Crystal record: Pt10AuAlAsP (Pmm2)

Pt10AuAlAsP was derived from Pt10AuAlP2 (Pmmm; itself made from Pt5HgP by substitution) by replacing 50% of the P by As in an ordered pattern.

PBE: plane-wave DFT (VASP), gave the structure
PET-MAD-S 1.6: machine-learned potential, relaxed for itself

Computing times, on virtual CPUs of a shared server
Method | k-points | One run
PBE (VASP) | 9×5×4 | 4.4 min on 2 CPUs
r2SCAN (VASP) | 9×5×4 | 2.8 min on 8 CPUs
PET-MAD-S 1.6 | n/a | under 1 s on 1 CPU
One run is the wall time to compute the 14-atom cell from scratch, at fixed geometry with those k-points, plus any analysis of its bands, orbitals and charges, which differs between methods.

The density of states is a broadened average over interpolated bands, and can be 20% or more from the value at the Fermi level itself. The formation energy's elemental references include orthorhombic P.

The crystal is orthorhombic (Pmm2). Its primitive cell in POSCAR format:
Pt10AuAlAsP
1.0
-3.9487 0 0
0 -7.1638 0
0 0 7.9171
Al As P Pt Au
1 1 1 10 1
Direct
0.5 0 0.4977
0 0.5 0.7552
0 0.5 0.2453
0.5 0.2768 0.7447
0.5 0.7232 0.7447
0 0.286 0.0061
0 0.714 0.0061
0 0 0.7295
0.5 0.2966 0.2526
0.5 0.7034 0.2526
0 0.2951 0.4945
0 0.7049 0.4945
0 0 0.2716
0.5 0 0.005

Method | Formation energy (eV/atom) | Volume per atom (Å³) | Bulk modulus (GPa) | Density of states within 0.4 eV of E_F (states/eV per atom)
PBE | −0.331 | 16.00 | n/a | 0.47
PET-MAD-S 1.6 | −0.384 | 15.65 | 195 | n/a

It has no band gap in PBE, and the states at the Fermi level are mainly Pt d.

At 0 K, PET-MAD-S 1.6 finds no imaginary vibration in a supercell of 28 atoms. Its PBE energy of mixing from Pt10AuAlP2 and Pt10AuAlAs2 in the Pmmm structure is +4 meV/atom.